Relaxed structures: SrO

In SrO, a fraction x of the O atoms was replaced by Se. Every composition used one cell of 8 atoms with 4 of these sites, and the atoms and the lattice relaxed.

Sr4SeO3 (Pm-3m), unstable to distortion according to a learned potential, relaxed in PBE (Quantum ESPRESSO):
{"group": "Pm-3m", "cell": {"a": 5.579}, "sites": [["O", "3c", 0, 0.5, 0.5], ["Se", "1a", 0, 0, 0], ["Sr", "1b", 0.5, 0.5, 0.5], ["Sr", "3d", 0, 0, 0.5]]}

Sr2SeO (P4/mmm), relaxed in PBE (Quantum ESPRESSO):
{"group": "P4/mmm", "cell": {"a": 4.15, "c": 5.88}, "sites": [["O", "1d", 0.5, 0.5, 0.5], ["Se", "1a", 0, 0, 0], ["Sr", "1b", 0, 0, 0.5], ["Sr", "1c", 0.5, 0.5, 0]]}

Sr4Se3O (Pm-3m), unstable to distortion according to a learned potential, relaxed in PBE (Quantum ESPRESSO):
{"group": "Pm-3m", "cell": {"a": 6.105}, "sites": [["O", "1b", 0.5, 0.5, 0.5], ["Se", "3d", 0, 0, 0.5], ["Sr", "1a", 0, 0, 0], ["Sr", "3c", 0, 0.5, 0.5]]}
